Computed properties of RbLiCoSe2 (I-4m2)

This crystal was derived from RbLiZnSe2 (I-4m2) by replacing Zn by Cd, then replacing Cd by Co.

Method
We optimised the atoms and lattice with plane-wave PBEsol in VASP, keeping the symmetry. We then ran the hybrid HSE06 (VASP) and LDA (GPAW) on the result. For comparison we relaxed it with the machine-learned potential SevenNet-0.

Computing times, on virtual CPUs of a shared Intel Xeon server
Method | k-points | One run
PBEsol (VASP) | 8×8×8 | not given
LDA (GPAW) | 8×8×8 | 5.2 min on 2 CPUs
HSE06 (VASP) | 8×8×8 | not given
SevenNet-0 | n/a | under 1 s on 1 CPU
PBEsol+DMFT (w2dynamics) | 10×10×10 | not given
One run is the wall time to compute the 5-atom cell from scratch, at fixed geometry with those k-points, plus any analysis of its bands, orbitals and charges, which differs between methods. HSE06 (VASP) takes its exact exchange from every second k-point along each axis. DMFT's k-points and times are for primitive cells, which can have fewer atoms, and one run covers its bands and all the iterations of its loop.

The density of states is a broadened average over interpolated bands, and can be 20% or more from the value at the Fermi level itself. Bulk RbLiCoSe2 was computed with parallel spins. At its relaxed geometry under PBEsol, the lower of two antiparallel starts ends about 85 meV per magnetic atom lower, so the moment, gap and stability given are not the ground state's.

Structure
data_RbLiCoSe2
_symmetry_space_group_name_H-M 'I-4m2'
_symmetry_Int_Tables_number 119
_cell_length_a 4.04
_cell_length_b 4.04
_cell_length_c 13.645
_cell_angle_alpha 90
_cell_angle_beta 90
_cell_angle_gamma 90
loop_
_atom_site_label
_atom_site_fract_x
_atom_site_fract_y
_atom_site_fract_z
Li1 0 0.5 0.25
Co1 0.5 0 0.25
Se1 0 0 0.3481
Rb1 0 0 0

Properties
Property | Method and value
Formation energy (eV/atom) | PBEsol gives −0.733, SevenNet-0 gives −0.743
Spin moment per atom (μB) | PBEsol gives 0.54, HSE06 gives 0.60, LDA gives 0.50
Volume per atom (Å³) | PBEsol gives 22.27, SevenNet-0 gives 23.82
Bulk modulus (GPa) | SevenNet-0 gives 21
Density of states at E_F (states/eV per atom) | PBEsol gives 0.59, LDA gives 0.74

It has no band gap in PBEsol, and the states at the Fermi level are mainly Co d and Se p. Dynamical mean-field theory (PBEsol+DMFT in w2dynamics; U = 7.3 eV and J = 0.88 eV on Co d; a static U of 3 eV on Se p) describes the paramagnet at 600 K. Such results depend on U and J, and some true Mott insulators stay metals. The paramagnet is a bad metal, in which d electrons of Co scatter too strongly to form quasiparticles, so it has no mass enhancement. It has unscreened d moments of up to 2.0 μB.

Stability
At 0 K, SevenNet-0 finds no imaginary vibration in a supercell of 20 atoms.